Relaxed structures: Mg2PdAu3Zn10

In Mg2PdAu3Zn10, every Pd atom was replaced by Ni, Cu, Rh or Ag. Each began in the structure of Mg2PdAu3Zn10, and the atoms and the lattice relaxed within its symmetry.

Mg2PdAu3Zn10 (Cm), relaxed in r2SCAN:
{"group": "Cm", "cell": {"a": 10.323, "b": 8.55, "c": 5.981, "beta": 106.72}, "sites": [["Au", "2a", 0.2319, 0, 0.3662], ["Au", "2a", 0.269, 0.5, 0.6347], ["Au", "2a", 0.2704, 0.5, 0.1348], ["Mg", "2a", 0.0023, 0, 0.5037], ["Mg", "2a", 0.0033, 0, 0.999], ["Pd", "2a", 0.2342, 0, 0.8672], ["Zn", "2a", 0.0003, 0.5, 0.5041], ["Zn", "2a", 0.4998, 0, 0.9965], ["Zn", "4b", 0.1322, 0.2834, 0.3158], ["Zn", "4b", 0.1324, 0.2783, 0.8161], ["Zn", "4b", 0.3645, 0.2137, 0.6891], ["Zn", "4b", 0.3653, 0.213, 0.1759]]}

Mg2PdAu3Zn10 (Cm), relaxed in PBEsol:
{"group": "Cm", "cell": {"a": 10.307, "b": 8.512, "c": 5.906, "beta": 106.52}, "sites": [["Au", "2a", 0.2332, 0, 0.3668], ["Au", "2a", 0.2677, 0.5, 0.6341], ["Au", "2a", 0.2687, 0.5, 0.1339], ["Mg", "2a", 0.0023, 0, 0.5036], ["Mg", "2a", 0.0033, 0, 0.9991], ["Pd", "2a", 0.2353, 0, 0.8678], ["Zn", "2a", 0.0004, 0.5, 0.5039], ["Zn", "2a", 0.4995, 0, 0.9966], ["Zn", "4b", 0.1315, 0.2825, 0.3154], ["Zn", "4b", 0.132, 0.2775, 0.816], ["Zn", "4b", 0.3652, 0.2147, 0.6887], ["Zn", "4b", 0.366, 0.2141, 0.177]]}

Mg2NiAu3Zn10 (Cm), relaxed in PBEsol:
{"group": "Cm", "cell": {"a": 10.239, "b": 8.438, "c": 5.875, "beta": 106.51}, "sites": [["Au", "2a", 0.2335, 0, 0.3693], ["Au", "2a", 0.2684, 0.5, 0.6363], ["Au", "2a", 0.2687, 0.5, 0.1321], ["Mg", "2a", 0.0036, 0, 0.5059], ["Mg", "2a", 0.0076, 0, 0.9986], ["Ni", "2a", 0.2404, 0, 0.8679], ["Zn", "2a", 0.0014, 0.5, 0.5092], ["Zn", "2a", 0.4976, 0, 0.9928], ["Zn", "4b", 0.1302, 0.2837, 0.3156], ["Zn", "4b", 0.1333, 0.2668, 0.8155], ["Zn", "4b", 0.3624, 0.2092, 0.1672], ["Zn", "4b", 0.3633, 0.2116, 0.6955]]}

Mg2CuAu3Zn10 (Cm), relaxed in PBEsol:
{"group": "Cm", "cell": {"a": 10.28, "b": 8.488, "c": 5.83, "beta": 106.03}, "sites": [["Au", "2a", 0.2341, 0, 0.3698], ["Au", "2a", 0.2658, 0.5, 0.1318], ["Au", "2a", 0.2661, 0.5, 0.6352], ["Cu", "2a", 0.2411, 0, 0.8673], ["Mg", "2a", 0.0012, 0, 0.5028], ["Mg", "2a", 0.0047, 0, 0.9999], ["Zn", "2a", 0.0003, 0.5, 0.5041], ["Zn", "2a", 0.4973, 0, 0.9955], ["Zn", "4b", 0.1294, 0.2811, 0.3157], ["Zn", "4b", 0.1332, 0.2686, 0.8156], ["Zn", "4b", 0.3644, 0.2143, 0.1731], ["Zn", "4b", 0.3677, 0.2165, 0.6924]]}

Mg2RhAu3Zn10 (Cm), relaxed in PBEsol:
{"group": "Cm", "cell": {"a": 10.342, "b": 8.478, "c": 5.856, "beta": 106.22}, "sites": [["Au", "2a", 0.233, 0, 0.3653], ["Au", "2a", 0.2681, 0.5, 0.635], ["Au", "2a", 0.2695, 0.5, 0.135], ["Mg", "2a", 0.0039, 0, 0.5061], ["Mg", "2a", 0.0053, 0, 0.9983], ["Rh", "2a", 0.2375, 0, 0.8682], ["Zn", "2a", 0.0001, 0.5, 0.9936], ["Zn", "2a", 0.001, 0.5, 0.5076], ["Zn", "4b", 0.1297, 0.283, 0.3152], ["Zn", "4b", 0.1309, 0.2736, 0.8163], ["Zn", "4b", 0.3639, 0.2133, 0.6898], ["Zn", "4b", 0.3663, 0.2125, 0.1742]]}

Mg2AgAu3Zn10 (Cm), relaxed in PBEsol:
{"group": "Cm", "cell": {"a": 10.371, "b": 8.562, "c": 5.882, "beta": 106.07}, "sites": [["Ag", "2a", 0.2358, 0, 0.8674], ["Au", "2a", 0.2339, 0, 0.3665], ["Au", "2a", 0.265, 0.5, 0.6327], ["Au", "2a", 0.2655, 0.5, 0.1334], ["Mg", "2a", 0.4989, 0.5, 0.4986], ["Mg", "2a", 0.499, 0.5, 0], ["Zn", "2a", 0.0001, 0.5, 0.0003], ["Zn", "2a", 0.499, 0, 0.4996], ["Zn", "4b", 0.1313, 0.2797, 0.3162], ["Zn", "4b", 0.1313, 0.2805, 0.8156], ["Zn", "4b", 0.3691, 0.2196, 0.1835], ["Zn", "4b", 0.3696, 0.22, 0.6854]]}
